Crystal record: Sn6SSe5 (C2/m)

Sn6SSe5 was built from Pb6SSe5 (C2/m; itself made from PbSe by substitution) by replacing Pb by Sn.

VASP relaxed the cell in PBE, with PBE PAW potentials (S, Se, Sn_d), a 500 eV cutoff, Gaussian smearing of 0.1 eV. A copy was also relaxed with the machine-learned potential PET-OMat-S.

Computing times, on virtual CPUs of a shared server
Method | k-points | One run
PBE (VASP) | 4×4×4 | 2.3 min on 4 CPUs
r2SCAN+rVV10 (VASP) | 4×4×4 | 5.1 min on 2 CPUs
HSEsol (VASP) | 2×2×2 | 3 min on 16 CPUs
PET-OMat-S | n/a | under 1 s on 1 CPU
One run is the wall time to compute the 12-atom cell from scratch, at fixed geometry with those k-points, plus any analysis of its bands, orbitals and charges, which differs between methods.

The formation energy's elemental references include the S8 molecule.

Property | Method and value
Formation energy (eV/atom) | PBE gives −0.428, PET-OMat-S gives −0.434
Volume per atom (Å³) | PBE gives 27.30, PET-OMat-S gives 27.31
Bulk modulus (GPa) | PET-OMat-S gives 48

It has no band gap in PBE.

At 0 K, PET-OMat-S finds it unstable, with imaginary vibration at the zone centre (down to 49i cm⁻¹).

Monoclinic, C2/m (No. 12), with a = 7.374 Å, b = 12.779 Å, c = 7.377 Å, β = 109.5°
S 2d (0, 1/2, 1/2)
Se 4h (0, 0.1659, 1/2), 4g (0, 0.3306, 0), 2a (0, 0, 0)
Sn 8j (0.254, 0.1634, 0.253), 4i (0.745, 0, 0.255)

Sn has 1 S at 2.95 to 2.96 and 5 Se at 3.00 to 3.07 Å.